Relaxed structures: Pt3PdSi2

One point defect at a time was put into Pt3PdSi2: Pt vacancy (site 2 of 3); Pt vacancy (site 3 of 3). The perfect cell has 24 atoms. Its lattice was held, and the atoms relaxed.

A neutral Pt vacancy (site 2 of 3) in Pt3PdSi2 (C222), 24-atom cell, relaxed in PBE (Quantum ESPRESSO):
{"group": "F222", "cell": {"a": 11.214, "b": 11.234, "c": 11.982}, "sites": [["Pd", "8h", 0.25, 0.25, 0.502], ["Pd", "8i", 0.25, 0.0004, 0.25], ["Pt", "4b", 0, 0, 0.5], ["Pt", "4c", 0.25, 0.25, 0.25], ["Pt", "4d", 0.25, 0.25, 0.75], ["Pt", "8e", 0.2444, 0, 0], ["Pt", "8f", 0, 0.2443, 0], ["Pt", "8g", 0, 0, 0.2532], ["Pt", "8j", 0.0001, 0.25, 0.25], ["Si", "16k", 0.1191, 0.1196, 0.8766], ["Si", "16k", 0.1249, 0.126, 0.3772]]}

A neutral Pt vacancy (site 3 of 3) in Pt3PdSi2 (C222), 24-atom cell, relaxed in PBE (Quantum ESPRESSO) (doubtful: the result may have an error that comes from the set-up or the analysis):
{"group": "F222", "cell": {"a": 11.214, "b": 11.234, "c": 11.982}, "sites": [["Pd", "8f", 0, 0.2428, 0.5], ["Pd", "8g", 0, 0, 0.2487], ["Pt", "4a", 0, 0, 0], ["Pt", "4c", 0.25, 0.25, 0.25], ["Pt", "4d", 0.25, 0.25, 0.75], ["Pt", "8e", 0.2428, 0, 0.5], ["Pt", "8h", 0.25, 0.25, 0.5001], ["Pt", "8i", 0.25, 0.0011, 0.25], ["Pt", "8j", 0.0005, 0.25, 0.25], ["Si", "16k", 0.1258, 0.1236, 0.6263], ["Si", "16k", 0.126, 0.1251, 0.1229]]}
